HfSn2Se6 (C2/m)

The starting structure is that of SnSe2 (P-3m1), with 1/3 of the Sn replaced by Hf in one ordered arrangement.

Method
The geometry is from PBE+D3(BJ) (VASP, 450 eV cutoff) under symmetry constraints.

Computing times, on virtual CPUs of a shared server
Method | k-points | One run
PBE+D3(BJ) (VASP) | 9×9×4 | 3.7 min on 4 CPUs
One run is the wall time to compute the 9-atom cell from scratch, at fixed geometry with those k-points, plus any analysis of its bands, orbitals and charges, which differs between methods.

The density of states is a broadened average over interpolated bands, and can be 20% or more from the value at the Fermi level itself. The orbitals' densities at the program's own Fermi level add up to more than the PBE+D3(BJ) density of states. Two such values in three are over 10% too low, and some by half.

Properties
Formation energy (eV/atom): PBE+D3(BJ) gives −0.648
Volume per atom (Å³): PBE+D3(BJ) gives 25.38
Density of states at E_F (states/eV per atom): PBE+D3(BJ) gives 0.13

It has no band gap in PBE+D3(BJ), and the states at the Fermi level are mainly Se p.

Structure
Monoclinic, C2/m (No. 12), with a = 13.667 Å, b = 3.792 Å, c = 9.084 Å, β = 104.0°
Se 4i (0.5200, 0, 0.304), 4i (0.1895, 0, 0.643), 4i (0.1410, 0, 0.021)
Sn 4i (0.1654, 0, 0.332)
Hf 2b (0, 1/2, 0)